Crystal record: Fe20B6Sn3 (Fm-3m)

The starting structure is that of Ni20B6Sn3 (Fm-3m), with Ni replaced by Fe.

Method
VASP relaxed the atoms and the lattice in PBE, with PBE PAW potentials (B, Fe_pv, Sn_d), a 520 eV cutoff, Gaussian smearing of 0.1 eV and 4×4×4 k-points along the computed cell's own vectors. The spins are collinear and spin–orbit coupling is left out, so no moment has an orbital part. An atom's moment is the part within a sphere round it, so the atoms' moments needn't add up to the cell's. In a test, such moments on V to Ni lay typically 0.2 to 0.4 μB from measured ordered moments.

Computing times, on virtual CPUs of a shared Intel Xeon server
Method | k-points | Work | Runs | Total CPU time
PBE (VASP) | 4×4×4 | 1 cell of 29 atoms, relaxed | 2 | 72 min
A total includes any relaxation, mostly from another method's geometry, and further runs for band edges, spin states, other properties or references, whose cells and meshes can differ.

The PBE formation energy is against the pure elements, each relaxed by the same method, and has no fitted corrections. In a test on known compounds, such values lay typically 0.05 eV per atom from measured enthalpies, and over 0.18 in one case of ten. It doesn't show whether the crystal is stable against other compounds.

Structure
The crystal is cubic, Fm-3m (No. 225), with a = 10.826 Å. These and the sites are of the conventional cell, and the computed one has 29 atoms.

Element | Site | Position | Spin moment in PBE (μB)
B | 24e | 0, 0, 0.2778 | −0.15
Fe | 48h | 0, 0.1731, 0.1731 | 2.23
Fe | 32f | 0.1128, 0.1128, 0.3872 | 1.78
Sn | 8c | 1/4, 1/4, 1/4 | −0.12
Sn | 4a | 0, 0, 0 | −0.11

Results
Property | Method and value
Net spin moment of the 29-atom cell | PBE gives 39.14 μB
Formation energy | PBE gives −0.150 eV/atom
Volume | PBE gives 10.94 Å³ per atom

In PBE the state given has parallel spins, and no gap or one of under 0.1 eV. Its spins started with sizes of 3 μB on Fe. The crystal was relaxed from a start with parallel spins. No other order was tried, so the true one is left open. The relaxation kept the symmetry of the atoms and their starting spins. Any distortions of under 0.02 Å were then averaged out.